Relaxed structures: MgTiO3

In MgTiO3, every Ti atom was replaced by Zr or Hf. Each began in the structure of MgTiO3, and the atoms and the lattice relaxed within its symmetry.

MgZrO3 (C2/m), unstable to distortion according to a learned potential, relaxed in PBE (VASP):
{"group": "C2/m", "cell": {"a": 12.994, "b": 3.385, "c": 6.188, "beta": 103.88}, "sites": [["Mg", "4i", 0.1655, 0.5, 0.3273], ["O", "4i", 0.0018, 0.5, 0.7423], ["O", "4i", 0.1587, 0, 0.1076], ["O", "4i", 0.1722, 0, 0.5705], ["Zr", "4i", 0.0873, 0, 0.7954]]}

MgHfO3 (C2/m), relaxed in PBE (VASP):
{"group": "C2/m", "cell": {"a": 13.009, "b": 3.367, "c": 6.136, "beta": 103.3}, "sites": [["Hf", "4i", 0.0847, 0, 0.7935], ["Mg", "4i", 0.1658, 0.5, 0.3254], ["O", "4i", 0.0017, 0.5, 0.7391], ["O", "4i", 0.1547, 0, 0.1053], ["O", "4i", 0.1726, 0, 0.5747]]}

MgHfO3 (C2/m), held on the lattice of MgTiO3, relaxed in PBE (VASP):
{"group": "C2/m", "cell": {"a": 12.935, "b": 3.191, "c": 5.853, "beta": 101.78}, "sites": [["Hf", "4i", 0.0868, 0, 0.7945], ["Mg", "4i", 0.1691, 0.5, 0.3235], ["O", "4i", 0.0034, 0.5, 0.2541], ["O", "4i", 0.1674, 0, 0.1034], ["O", "4i", 0.1716, 0, 0.5614]]}
